Relaxed structures: TiWAl6

A uniaxial stress strained TiWAl6 along [010]. Positive strain is tensile. Indices refer to the conventional cell of the ordered crystal (C2/m). On the tetragonal axes of the simpler crystal in which Ti and W aren't told apart, [010] is of the type <100>. The atoms and the rest of the lattice relaxed, so that the only stress is the imposed one.

TiWAl6 (C2/m), -1.5% uniaxial strain along [010], relaxed in r2SCAN (VASP):
{"group": "C2/m", "cell": {"a": 9.23, "b": 3.721, "c": 7.674, "beta": 114.4}, "sites": [["Al", "4i", 0.0043, 0.5, 0.2526], ["Al", "4i", 0.248, 0.5, 0.625], ["Al", "4i", 0.2486, 0, 0.8743], ["Ti", "2c", 0, 0, 0.5], ["W", "2a", 0, 0, 0]]}

TiWAl6 (C2/m), -1.5% uniaxial strain along [010], relaxed in PBEsol (VASP):
{"group": "C2/m", "cell": {"a": 9.235, "b": 3.717, "c": 7.667, "beta": 114.36}, "sites": [["Al", "4i", 0.0038, 0.5, 0.2527], ["Al", "4i", 0.2478, 0.5, 0.6248], ["Al", "4i", 0.2486, 0, 0.8742], ["Ti", "2c", 0, 0, 0.5], ["W", "2a", 0, 0, 0]]}

TiWAl6 (C2/m), +1.5% uniaxial strain along [010], relaxed in r2SCAN (VASP):
{"group": "C2/m", "cell": {"a": 9.183, "b": 3.834, "c": 7.584, "beta": 114.24}, "sites": [["Al", "4i", 0.0043, 0.5, 0.2526], ["Al", "4i", 0.2474, 0, 0.874], ["Al", "4i", 0.249, 0.5, 0.6259], ["Ti", "2c", 0, 0, 0.5], ["W", "2a", 0, 0, 0]]}

TiWAl6 (C2/m), +1.5% uniaxial strain along [010], relaxed in PBEsol (VASP):
{"group": "C2/m", "cell": {"a": 9.188, "b": 3.83, "c": 7.573, "beta": 114.2}, "sites": [["Al", "4i", 0.0036, 0.5, 0.2524], ["Al", "4i", 0.2474, 0, 0.8739], ["Al", "4i", 0.2489, 0.5, 0.6258], ["Ti", "2c", 0, 0, 0.5], ["W", "2a", 0, 0, 0]]}

TiWAl6 (C2/m), +3% uniaxial strain along [010], relaxed in r2SCAN (VASP):
{"group": "C2/m", "cell": {"a": 9.164, "b": 3.891, "c": 7.542, "beta": 114.17}, "sites": [["Al", "4i", 0.0045, 0.5, 0.2524], ["Al", "4i", 0.2468, 0, 0.874], ["Al", "4i", 0.2495, 0.5, 0.6264], ["Ti", "2c", 0, 0, 0.5], ["W", "2a", 0, 0, 0]]}

TiWAl6 (C2/m), +3% uniaxial strain along [010], relaxed in PBEsol (VASP):
{"group": "C2/m", "cell": {"a": 9.169, "b": 3.887, "c": 7.528, "beta": 114.11}, "sites": [["Al", "4i", 0.0036, 0.5, 0.252], ["Al", "4i", 0.2469, 0, 0.8739], ["Al", "4i", 0.2494, 0.5, 0.6262], ["Ti", "2c", 0, 0, 0.5], ["W", "2a", 0, 0, 0]]}

TiWAl6 (C2/m), +3% uniaxial strain along [010], other dimensions held, relaxed in r2SCAN (VASP):
{"group": "C2/m", "cell": {"a": 9.206, "b": 3.891, "c": 7.627, "beta": 114.31}, "sites": [["Al", "4i", 0.0047, 0.5, 0.2522], ["Al", "4i", 0.247, 0, 0.8742], ["Al", "4i", 0.2492, 0.5, 0.6265], ["Ti", "2c", 0, 0, 0.5], ["W", "2a", 0, 0, 0]]}

TiWAl6 (C2/m), +3% uniaxial strain along [010], other dimensions held, relaxed in PBEsol (VASP):
{"group": "C2/m", "cell": {"a": 9.209, "b": 3.887, "c": 7.619, "beta": 114.28}, "sites": [["Al", "4i", 0.0039, 0.5, 0.2518], ["Al", "4i", 0.2471, 0, 0.8742], ["Al", "4i", 0.2492, 0.5, 0.6263], ["Ti", "2c", 0, 0, 0.5], ["W", "2a", 0, 0, 0]]}
